Triclinic TaNbTiCN2 from first principles

This crystal was derived from Ta2VCN2 (Pm; itself made from TaN by substitution) by replacing V by Ti, then making a 2 + 2 superlattice of Ta and Nb (010) planes ({0001} on the underlying hexagonal axes).

Method
r2SCAN: meta-GGA DFT (our DFT code), gave the structure
PET-OMAD-S: machine-learned potential, relaxed for itself

Computing times, on virtual CPUs of a shared Intel Xeon (Granite Rapids) server
Method | k-points | One run
r2SCAN (our DFT code) | 7×7×6 | 3 min on 4 CPUs
r2SCAN (VASP) | 7×7×6 | not given
PET-OMAD-S | n/a | under 1 s on 1 CPU
One run is the wall time to compute the 12-atom cell from scratch, at fixed geometry with those k-points, plus any analysis of its bands, orbitals and charges, which differs between methods.

The formation energy's elemental references include diamond-cubic C. The density of states is a broadened average over interpolated bands, and can be 20% or more from the value at the Fermi level itself.

Structure
data_TaNbTiCN2
_symmetry_space_group_name_H-M 'P1'
_symmetry_Int_Tables_number 1
_cell_length_a 5.103
_cell_length_b 5.254
_cell_length_c 5.8
_cell_angle_alpha 90
_cell_angle_beta 89.99
_cell_angle_gamma 61
loop_
_atom_site_label
_atom_site_fract_x
_atom_site_fract_y
_atom_site_fract_z
C1 0.3993 0.0005 0.9999
C2 0.3954 0 0.5002
N1 0.6032 0.3992 0.9982
N2 0.6068 0.3957 0.5019
N3 0.0071 0.5998 0.9985
N4 0.0067 0.6034 0.5015
Ti1 0.3344 0.3342 0.2491
Ti2 0.3352 0.3331 0.7507
Nb1 0.9887 0.0015 0.9996
Ta1 0.9857 0.0014 0.5003
Nb2 0.6684 0.6658 0.2496
Ta2 0.669 0.6654 0.7504

Properties
Property | Method and value
Formation energy (eV/atom) | r2SCAN gives −1.037, PET-OMAD-S gives −1.019
Volume per atom (Å³) | r2SCAN gives 11.33, PET-OMAD-S gives 11.12
Bulk modulus (GPa) | PET-OMAD-S gives 251
Density of states within 0.4 eV of E_F (states/eV per atom) | r2SCAN gives 0.41

It has no band gap in r2SCAN, and the states at the Fermi level are mainly Ti d, Nb d and Ta d.

Stability
At 0 K, PET-OMAD-S finds no imaginary vibration in a supercell of 48 atoms.